CoRuO3 (R3c)

This crystal was built from MnRuO3 (R3c; itself made from Ti2O3 by substitution) by replacing Mn by Co.

The geometry is from PBE (our DFT code, 420 eV cutoff) under symmetry constraints. Single-point runs followed with r2SCAN (our DFT code). Values from the machine-learned potential PET-OMat-S follow a separate relaxation.

Computing times, on virtual CPUs of a shared Intel Xeon (Granite Rapids) server
Method | k-points | One run
PBE (our DFT code) | 8×8×8 | 61 s on 8 CPUs
r2SCAN (our DFT code) | 8×8×8 | 1.7 min on 6 CPUs
PET-OMat-S | n/a | under 1 s on 1 CPU
One run is the wall time to compute the 10-atom cell from scratch, at fixed geometry with those k-points, plus any analysis of its bands, orbitals and charges, which differs between methods.

PBE often misses the gap of magnetic compounds like this one. Bulk CoRuO3 (CoRuO3) was computed with parallel spins. At its relaxed geometry under PBE, the lower of two antiparallel starts ends about 80 meV per magnetic atom lower, so the moment, gap and stability given are not the ground state's.

The crystal is trigonal (R3c). Its primitive cell in fractional coordinates:
a, b, c = 5.451, 5.451, 5.451 Å; α, β, γ = 55.48°, 55.48°, 55.48°
O 0.7437 0.078 0.4421
O 0.078 0.4421 0.7437
O 0.4421 0.7437 0.078
O 0.2437 0.9421 0.578
O 0.9421 0.578 0.2437
O 0.578 0.2437 0.9421
Co 0.643 0.643 0.643
Co 0.143 0.143 0.143
Ru 0.8431 0.8431 0.8431
Ru 0.3431 0.3431 0.3431

Property | Method and value
Formation energy (eV/atom) | PBE gives −0.812
Spin moment per atom (μB) | PBE gives 0.46, r2SCAN gives 1.00
Volume per atom (Å³) | PBE gives 10.25, PET-OMat-S gives 10.54
Bulk modulus (GPa) | PET-OMat-S gives 180

It has no band gap in PBE, and the states at the Fermi level are mainly Co d and Ru d. Local-orbital WC in the program SIESTA disagrees on the spin moment per atom, giving 0.00 μB. The hybrid HSEsol in our DFT code has no result, as its electronic state failed the program's own checks.

At 0 K, PET-OMat-S finds no imaginary vibration in a supercell of 80 atoms.